Relaxed structures: Ba2SrBi2

Superlattices of Ba2SrBi2 and SrEu2Bi2 were built with (11-20) interfaces. Each has n planes of Ba and then n of Eu, and n was varied. Indices refer to the conventional cell of the ordered crystal (P-3m1). Each stands free: its atoms and lattice relaxed, so the two kinds of layer share one in-plane lattice. The two pure crystals are given unstrained, in the same structure.

SrEu2Bi2 (P-3m1), spin-polarized, relaxed in r2SCAN (VASP):
{"group": "P-3m1", "cell": {"a": 5.631, "c": 7.043}, "sites": [["Bi", "2d", "1/3", "2/3", 0.7828], ["Eu", "2d", "1/3", "2/3", 0.3074], ["Sr", "1a", 0, 0, 0]]}
